Relaxed structures: Ti2Co2Ni2GaAl

One point defect at a time was put into Ti2Co2Ni2GaAl: Ti vacancy (site 2 of 2); Co vacancy; Co-on-Ga antisite. The perfect cell has 32 atoms. Its lattice was held, and the atoms relaxed.

Ti2Co2Ni2GaAl (P-4m2), spin-polarized, relaxed in r2SCAN:
{"group": "P-4m2", "cell": {"a": 4.134, "c": 5.859}, "sites": [["Al", "1d", 0, 0, 0.5], ["Co", "2g", 0, 0.5, 0.2513], ["Ga", "1b", 0.5, 0.5, 0], ["Ni", "2g", 0, 0.5, 0.7478], ["Ti", "1a", 0, 0, 0], ["Ti", "1c", 0.5, 0.5, 0.5]]}

Ti2Co2Ni2GaAl (P-4m2), spin-polarized, relaxed in PBEsol:
{"group": "P-4m2", "cell": {"a": 4.076, "c": 5.834}, "sites": [["Al", "1d", 0, 0, 0.5], ["Co", "2g", 0, 0.5, 0.252], ["Ga", "1b", 0.5, 0.5, 0], ["Ni", "2g", 0, 0.5, 0.7489], ["Ti", "1a", 0, 0, 0], ["Ti", "1c", 0.5, 0.5, 0.5]]}

A neutral Ti vacancy (site 2 of 2) in Ti2Co2Ni2GaAl (P-4m2), 32-atom cell, spin-polarized, relaxed in r2SCAN:
{"group": "I-4m2", "cell": {"a": 8.268, "c": 11.719}, "sites": [["Al", "8h", 0.2466, 0.2534, 0.25], ["Co", "8i", 0, 0.2506, 0.3746], ["Co", "8i", 0, 0.2512, 0.8737], ["Ga", "2a", 0, 0, 0], ["Ga", "2b", 0, 0, 0.5], ["Ga", "4f", 0, 0.5, 0.0032], ["Ni", "8i", 0, 0.2471, 0.1243], ["Ni", "8i", 0, 0.2505, 0.6264], ["Ti", "2d", 0, 0.5, 0.75], ["Ti", "4e", 0, 0, 0.2492], ["Ti", "8g", 0.2491, 0.2491, 0]]}

A neutral Ti vacancy (site 2 of 2) in Ti2Co2Ni2GaAl (P-4m2), 32-atom cell, spin-polarized, relaxed in PBEsol:
{"group": "I-4m2", "cell": {"a": 8.152, "c": 11.669}, "sites": [["Al", "8h", 0.2462, 0.2538, 0.25], ["Co", "8i", 0, 0.2503, 0.8735], ["Co", "8i", 0, 0.2508, 0.3748], ["Ga", "2a", 0, 0, 0], ["Ga", "2b", 0, 0, 0.5], ["Ga", "4f", 0, 0.5, 0.0022], ["Ni", "8i", 0, 0.2521, 0.6273], ["Ni", "8i", 0, 0.2526, 0.1263], ["Ti", "2d", 0, 0.5, 0.75], ["Ti", "4e", 0, 0, 0.2502], ["Ti", "8g", 0.2497, 0.2497, 0.5]]}

A neutral Co vacancy in Ti2Co2Ni2GaAl (P-4m2), 32-atom cell, spin-polarized, relaxed in r2SCAN:
{"group": "Imm2", "cell": {"a": 8.268, "b": 8.268, "c": 11.719}, "sites": [["Al", "4c", 0.2486, 0.5, 0.5006], ["Al", "4c", 0.2494, 0, 0.4996], ["Co", "2a", 0, 0, 0.8758], ["Co", "2b", 0, 0.5, 0.3758], ["Co", "2b", 0, 0.5, 0.8747], ["Co", "8e", 0.2494, 0.2505, 0.6243], ["Ga", "4d", 0, 0.2477, 0.2511], ["Ga", "4d", 0, 0.251, 0.7494], ["Ni", "2a", 0, 0, 0.1213], ["Ni", "2a", 0, 0, 0.6262], ["Ni", "2b", 0, 0.5, 0.1242], ["Ni", "2b", 0, 0.5, 0.624], ["Ni", "8e", 0.2473, 0.2476, 0.8761], ["Ti", "4c", 0.2406, 0, 0.2542], ["Ti", "4c", 0.249, 0, 0.7504], ["Ti", "4d", 0, 0.2417, 0.4953], ["Ti", "4d", 0, 0.249, 0.9995]]}

A neutral Co vacancy in Ti2Co2Ni2GaAl (P-4m2), 32-atom cell, spin-polarized, relaxed in PBEsol:
{"group": "Imm2", "cell": {"a": 8.152, "b": 8.152, "c": 11.669}, "sites": [["Al", "4c", 0.2486, 0.5, 0.4992], ["Al", "4c", 0.2489, 0, 0.5004], ["Co", "2a", 0, 0, 0.3766], ["Co", "2a", 0, 0, 0.8746], ["Co", "2b", 0, 0.5, 0.8759], ["Co", "8e", 0.2485, 0.2487, 0.6237], ["Ga", "4d", 0, 0.2491, 0.7492], ["Ga", "4d", 0, 0.2535, 0.252], ["Ni", "2a", 0, 0, 0.1255], ["Ni", "2a", 0, 0, 0.624], ["Ni", "2b", 0, 0.5, 0.1218], ["Ni", "2b", 0, 0.5, 0.6268], ["Ni", "8e", 0.2457, 0.2528, 0.8758], ["Ti", "4c", 0.2456, 0.5, 0.2521], ["Ti", "4c", 0.2494, 0, 0.2496], ["Ti", "4d", 0, 0.2492, 0.0008], ["Ti", "4d", 0, 0.254, 0.4972]]}

A neutral Co-on-Ga antisite in Ti2Co2Ni2GaAl (P-4m2), 32-atom cell, spin-polarized, relaxed in r2SCAN:
{"group": "I-4m2", "cell": {"a": 8.268, "c": 11.719}, "sites": [["Al", "8h", 0.2499, 0.2501, 0.75], ["Co", "2a", 0, 0, 0], ["Co", "8i", 0, 0.2482, 0.8753], ["Co", "8i", 0, 0.2503, 0.3743], ["Ga", "2b", 0, 0, 0.5], ["Ga", "4f", 0, 0.5, 0.5001], ["Ni", "8i", 0, 0.2497, 0.1261], ["Ni", "8i", 0, 0.2502, 0.6261], ["Ti", "2c", 0, 0.5, 0.25], ["Ti", "2d", 0, 0.5, 0.75], ["Ti", "4e", 0, 0, 0.2486], ["Ti", "8g", 0.2483, 0.2483, 0]]}

A neutral Co-on-Ga antisite in Ti2Co2Ni2GaAl (P-4m2), 32-atom cell, spin-polarized, relaxed in PBEsol:
{"group": "I-4m2", "cell": {"a": 8.152, "c": 11.669}, "sites": [["Al", "8h", 0.2498, 0.2502, 0.75], ["Co", "2a", 0, 0, 0], ["Co", "8i", 0, 0.2457, 0.8734], ["Co", "8i", 0, 0.2505, 0.3755], ["Ga", "2b", 0, 0, 0.5], ["Ga", "4f", 0, 0.5, 0.5002], ["Ni", "8i", 0, 0.2509, 0.6244], ["Ni", "8i", 0, 0.252, 0.1293], ["Ti", "2c", 0, 0.5, 0.25], ["Ti", "2d", 0, 0.5, 0.75], ["Ti", "4e", 0, 0, 0.2488], ["Ti", "8g", 0.2436, 0.2436, 0]]}
